Relaxed structures: LiTl2GaF6

In LiTl2GaF6, every Li atom was replaced by Na or Ag. Each began in the structure of LiTl2GaF6, and the atoms and the lattice relaxed within its symmetry.

NaTl2GaF6 (P-3m1), relaxed in PBEsol:
{"group": "P-3m1", "cell": {"a": 6.037, "c": 5.806}, "sites": [["F", "6i", 0.147, 0.294, 0.6943], ["Ga", "1b", 0, 0, 0.5], ["Na", "1a", 0, 0, 0], ["Tl", "2d", "1/3", "2/3", 0.3642]]}

AgTl2GaF6 (P-3m1), relaxed in PBEsol:
{"group": "P-3m1", "cell": {"a": 5.946, "c": 6.026}, "sites": [["Ag", "1a", 0, 0, 0], ["F", "6i", 0.1507, 0.3014, 0.6841], ["Ga", "1b", 0, 0, 0.5], ["Tl", "2d", "1/3", "2/3", 0.3398]]}
